Relaxed structures: Mo2SeTe3

A uniaxial stress strained a sheet of Mo2SeTe3 in its plane, at right angles to a shortest lattice vector. Positive strain is tensile. The atoms and the rest of the lattice relaxed, so that the only stress is the imposed one.

A sheet of Mo2SeTe3, relaxed in PBEsol (GPAW):
6
Lattice="5.9313 0 0 0 3.428 0 0 0 16.6985" pbc="T T F"
Te 2.482 1.714 6.504
Se 5.456 0 6.721
Mo 3.507 0 8.321
Mo 0.479 1.714 8.32
Te 2.482 1.714 10.125
Te 5.458 0 10.179

A sheet of Mo2SeTe3, -0.5% uniaxial strain in its plane, at right angles to a shortest lattice vector, relaxed in PBEsol (GPAW):
6
Lattice="5.9013 0 0 0 3.4316 0 0 0 16.6985" pbc="T T F"
Te 2.471 1.716 6.5
Se 5.429 0 6.719
Mo 3.487 0 8.321
Mo 0.475 1.716 8.32
Te 2.471 1.716 10.129
Te 5.432 0 10.181

A sheet of Mo2SeTe3, +0.5% uniaxial strain in its plane, at right angles to a shortest lattice vector, relaxed in PBEsol (GPAW):
6
Lattice="5.9606 0 0 0 3.4246 0 0 0 16.6985" pbc="T T F"
Te 2.493 1.712 6.507
Se 5.482 0 6.723
Mo 3.527 0 8.321
Mo 0.482 1.712 8.32
Te 2.493 1.712 10.122
Te 5.484 0 10.177

A sheet of Mo2SeTe3, +1% uniaxial strain in its plane, at right angles to a shortest lattice vector, relaxed in PBEsol (GPAW):
6
Lattice="5.9903 0 0 0 3.4213 0 0 0 16.6985" pbc="T T F"
Te 2.505 1.711 6.51
Se 5.508 0 6.725
Mo 3.548 0 8.321
Mo 0.485 1.711 8.321
Te 2.505 1.711 10.119
Te 5.511 0 10.175

A sheet of Mo2SeTe3, +1% uniaxial strain in its plane, at right angles to a shortest lattice vector, other dimensions held, relaxed in PBEsol (GPAW):
6
Lattice="5.9903 0 0 0 3.4277 0 0 0 16.6985" pbc="T T F"
Te 2.505 1.714 6.511
Se 5.509 0 6.727
Mo 3.547 0 8.321
Mo 0.485 1.714 8.321
Te 2.505 1.714 10.118
Te 5.511 0 10.174
